Computed properties of Sn2Hg2Se3Te (Pmmm)

This crystal was built from Sn2Ge2Se3Te (Pmmm; itself made from GeSe by substitution) by replacing Ge by Hg.

How was it computed?
PBE: plane-wave DFT (VASP), gave the structure
PET-OMat-S: machine-learned potential, relaxed for itself

Computing times, on virtual CPUs of a shared server
Method | k-points | One run
PBE (VASP) | 9×7×5 | 2.8 min on 2 CPUs
PET-OMat-S | n/a | under 1 s on 1 CPU
One run is the wall time to compute the 8-atom cell from scratch, at fixed geometry with those k-points, plus any analysis of its bands, orbitals and charges, which differs between methods.

A machine-learned potential finds that this structure, once disturbed, distorts and gains at least 32 meV per atom. The density of states is a broadened average over interpolated bands, and can be 20% or more from the value at the Fermi level itself.

Where are the atoms?
data_Sn2Hg2Se3Te
_symmetry_space_group_name_H-M 'Pmmm'
_symmetry_Int_Tables_number 47
_cell_length_a 4.271
_cell_length_b 5.922
_cell_length_c 8.63
_cell_angle_alpha 90
_cell_angle_beta 90
_cell_angle_gamma 90
loop_
_atom_site_label
_atom_site_fract_x
_atom_site_fract_y
_atom_site_fract_z
Hg1 0 0 0
Hg2 0 0 0.5
Se1 0 0.5 0
Se2 0.5 0 0.2344
Sn1 0.5 0.5 0.2337
Te1 0 0.5 0.5

What does the calculation predict?
Formation energy (eV/atom): PBE gives −0.215, PET-OMat-S gives −0.208
Volume per atom (Å³): PBE gives 27.28, PET-OMat-S gives 27.45
Density of states at E_F (states/eV per atom): PBE gives 0.27

It has no band gap in PBE.

What is known of its stability?
At 0 K, PET-OMat-S finds it unstable, with imaginary vibration at the zone centre (down to 46i cm⁻¹).